SrNb2O6 (Pbam)

SrNb2O6 was modelled from BaNb2O6 (P21/c) by replacing Ba by Sr.

Our DFT code relaxed the cell in HSE06, with our DFT code's soft PAW datasets, plane waves to 420 eV, Gaussian smearing of 0.02 eV. A copy was also relaxed with r2SCAN (our DFT code).

Computing times, on virtual CPUs of a shared AMD EPYC server
Method | k-points | One run
HSE06 (our DFT code) | 6×4×2 | 91 s on 2 CPUs
r2SCAN (our DFT code) | 6×4×2 | 45 s on 1 CPU
mTASK (VASP) | 6×4×2 | not given
PBE0-1/3 (our DFT code) | 5×3×2 | 66 s on 2 CPUs
One run is the wall time to compute the 18-atom cell from scratch, at fixed geometry with those k-points, plus any analysis of its bands, orbitals and charges, which differs between methods. Semilocal runs correct the energies, forces and stresses of PBE0-1/3 (our DFT code) for a coarse k-mesh, and a single run's time leaves them out.

A machine-learned potential finds that this structure, once disturbed, distorts and gains at least 22 meV per atom.

Property | Method and value
Band gap (eV) | HSE06 gives 4.16, r2SCAN gives 3.12
Formation energy (eV/atom) | HSE06 gives −2.947, r2SCAN gives −3.111
Volume per atom (Å³) | HSE06 gives 13.32, r2SCAN gives 13.37

In HSE06 the gap is indirect. PBE0-1/3 typically makes a semiconductor's gap 1.1 eV too wide. The hybrid PBE0-1/3 in our DFT code disagrees on the band gap, giving 5.73 eV.

A sample of this composition has been made, with a cell that fits P21/c (Parim et al., 2026).

At 0 K, HSE06 finds no imaginary vibration at the zone centre, though the machine-learned potential MACE-MPA-0 finds it unstable, with imaginary vibration in a supercell of 72 atoms (down to 82i cm⁻¹).

The crystal is orthorhombic (Pbam). Its primitive cell in extended XYZ format, in Å:
18
Lattice="3.834 0 0.0115 0 5.8255 0 -0.0323 0 10.7376" pbc="T T T"
O -0.004 3.487 1.485
O -0.028 2.338 9.253
O -0.012 0.574 3.884
O -0.021 5.251 6.854
O 1.891 0.631 8.58
O 1.91 5.194 2.169
O 1.894 3.544 7.538
O 1.907 2.281 3.212
O 1.886 4.144 10.331
O 1.916 1.682 0.418
O 1.9 1.231 5.787
O 1.902 4.595 4.962
Nb 1.906 0.247 3.795
Nb 1.896 5.579 6.954
Nb 1.912 3.159 1.586
Nb 1.889 2.666 9.164
Sr 0 0 0
Sr -0.016 2.913 5.369